Relaxed structures: Cd2Zn2S3Te

Films of Cd2Zn2S3Te with (11-20) faces were cut to different thicknesses. Each has the bulk's composition, and bare surfaces. Indices refer to the conventional cell of the ordered crystal (P3m1). The in-plane lattice was held at the bulk's, and all atoms relaxed.

The (11-20) surface of Cd2Zn2S3Te (P3m1), 4.0 Å film, relaxed in PBEsol:
16
Lattice="13.5578 0 0 0 6.9911 0 0 0 15.0181" pbc="T T F"
Te 11.243 1.16 5.878
S 4.484 1.045 6.319
S 0.938 5.891 6.625
S 7.588 5.889 6.622
Zn 13.497 0.879 7.077
Zn 6.562 0.832 7.16
Cd 3.301 6.106 7.252
Cd 9.954 6.165 7.267
Cd 3.301 2.61 7.766
Cd 9.954 2.669 7.751
Zn 6.562 4.327 7.858
Zn 13.497 4.374 7.941
S 0.938 2.395 8.393
S 7.588 2.393 8.397
S 4.484 4.541 8.699
Te 11.243 4.655 9.14

The (11-20) surface of Cd2Zn2S3Te (P3m1), 6.1 Å film, relaxed in PBEsol:
24
Lattice="13.5578 0 0 0 6.9911 0 0 0 17.0361" pbc="T T F"
Te 11.22 1.415 5.996
S 4.431 1.288 6.372
S 0.917 5.747 6.562
S 7.414 5.776 6.553
Cd 9.82 6.194 6.701
Cd 3.302 6.18 6.867
Zn 6.515 0.795 7.04
Zn 13.503 0.762 6.984
Cd 10.126 2.116 8.518
S 0.919 2.264 8.518
Cd 3.526 2.284 8.518
S 7.527 2.3 8.518
Zn 0.336 4.632 8.518
S 4.432 4.648 8.518
Zn 6.817 4.665 8.518
Te 11.214 4.668 8.518
Zn 6.515 0.795 9.996
Zn 13.503 0.762 10.052
Cd 3.302 6.18 10.169
Cd 9.82 6.194 10.336
S 0.917 5.747 10.474
S 7.414 5.776 10.483
S 4.431 1.288 10.664
Te 11.22 1.415 11.04

The (11-20) surface of Cd2Zn2S3Te (P3m1), 8.1 Å film, relaxed in PBEsol:
32
Lattice="13.5578 0 0 0 6.9911 0 0 0 19.0542" pbc="T T F"
Te 11.263 1.329 5.773
S 4.414 1.221 6.305
S 0.895 5.805 6.694
S 7.432 5.823 6.662
Cd 9.843 6.249 6.814
Zn 6.451 0.807 7.143
Zn 13.44 0.815 7.063
Cd 3.277 6.192 7.06
Cd 10.006 2.196 8.113
Cd 3.483 2.315 8.338
S 0.919 2.304 8.523
S 7.483 2.323 8.533
Zn 6.801 4.645 8.534
Zn 0.271 4.621 8.556
S 4.428 4.634 8.622
Te 11.169 4.649 8.594
S 4.428 1.138 10.432
Zn 0.271 1.125 10.499
Zn 6.801 1.15 10.521
Te 11.169 1.154 10.461
S 0.919 5.799 10.531
S 7.483 5.819 10.522
Cd 3.483 5.811 10.716
Cd 10.006 5.692 10.941
Zn 6.451 4.302 11.911
Cd 3.277 2.697 11.994
Zn 13.44 4.311 11.992
Cd 9.843 2.754 12.24
S 0.895 2.309 12.361
S 7.432 2.328 12.392
S 4.414 4.716 12.75
Te 11.263 4.824 13.282

The (11-20) surface of Cd2Zn2S3Te (P3m1), 10.1 Å film, relaxed in PBEsol:
40
Lattice="13.5578 0 0 0 6.9911 0 0 0 21.0722" pbc="T T F"
Te 11.267 1.394 5.794
S 4.408 1.278 6.367
S 0.88 5.813 6.706
S 7.394 5.832 6.675
Cd 9.796 6.285 6.652
Cd 3.26 6.221 6.985
Zn 13.422 0.816 7.104
Zn 6.437 0.816 7.193
Cd 10.004 2.179 8.184
Te 11.197 4.65 8.326
Cd 3.459 2.292 8.45
S 4.419 4.617 8.497
S 0.898 2.299 8.603
S 7.477 2.324 8.602
Zn 0.279 4.631 8.593
Zn 6.776 4.646 8.565
Zn 0.25 1.095 10.536
Zn 6.772 1.138 10.536
S 4.408 1.157 10.536
Te 11.156 1.19 10.536
Cd 9.932 5.69 10.536
S 0.96 5.788 10.536
Cd 3.523 5.776 10.536
S 7.413 5.804 10.536
S 0.898 2.299 12.47
S 7.477 2.324 12.47
Zn 0.279 4.631 12.479
Zn 6.776 4.646 12.507
Cd 3.459 2.292 12.622
S 4.419 4.617 12.575
Te 11.197 4.65 12.746
Cd 10.004 2.179 12.888
Zn 6.437 0.816 13.879
Zn 13.422 0.816 13.968
Cd 3.26 6.221 14.087
S 0.88 5.813 14.366
S 7.394 5.832 14.397
Cd 9.796 6.285 14.421
S 4.408 1.278 14.705
Te 11.267 1.394 15.278
